Relaxed structures: PtSi

In PtSi, every Pt atom was replaced by Ni, Pd or Ir. Each began in the structure of PtSi, and the atoms and the lattice relaxed within its symmetry.

IrSi (Pnma), held on the lattice of PtSi, relaxed in PBEsol (VASP):
{"group": "Pnma", "cell": {"a": 5.58, "b": 3.603, "c": 5.925}, "sites": [["Ir", "4c", 0.0023, 0.75, 0.2036], ["Si", "4c", 0.1786, 0.25, 0.4174]]}
